Computed properties of Rb2K2Pb2SnSi (Amm2)

This crystal was derived from RbKCdSn (Amm2) by replacing 50% of the Sn by Si in an ordered pattern, then replacing Cd by Pb.

Method
VASP relaxed the cell in r2SCAN, with PBE PAW potentials (Si, K_sv, Rb_sv, Sn_d, Pb_d), a 450 eV cutoff, Gaussian smearing of 0.1 eV. A copy was also relaxed with PBEsol (VASP).

Computing times, on virtual CPUs of a shared Intel Xeon server
Method | k-points | One run
r2SCAN (VASP) | 6×6×6 | not given
r2SCAN (GPAW) | 6×6×6 | 5.1 min on 8 CPUs
PBEsol (VASP) | 6×6×6 | not given
r2SCAN+rVV10 (VASP) | 6×6×6 | not given
HSE06 (VASP) | 4×4×4 | not given
One run is the wall time to compute the 8-atom cell from scratch, at fixed geometry with those k-points, plus any analysis of its bands, orbitals and charges, which differs between methods.

A machine-learned potential finds that this structure, once disturbed, distorts and gains at least 14 meV per atom. The density of states is a broadened average over interpolated bands, and can be 20% or more from the value at the Fermi level itself.

Structure
The crystal is orthorhombic (Amm2). Its primitive cell in POSCAR format:
Rb2K2Pb2SnSi
1.0
7.4559 0 0
0 5.52 4.0501
0 -5.52 4.0501
K Rb Pb Si Sn
2 2 2 1 1
Direct
0.5 0.4866 0.1062
0.5 0.1062 0.4866
0 0.1612 0.8185
0 0.8185 0.1612
0.2905 0.6239 0.6239
0.7095 0.6239 0.6239
0 0.4383 0.4383
0.5 0.9437 0.9437

Properties
Method | Formation energy (eV/atom) | Volume per atom (Å³) | Density of states at E_F (states/eV per atom)
r2SCAN | −0.051 | 41.67 | 0.65
PBEsol | 0.027 | 40.15 | 0.73

It has no band gap in r2SCAN, and the states at the Fermi level are mainly Pb p and Sn p. The machine-learned potential MACE-MPA-0 has no result, as it relaxes the crystal to another structure.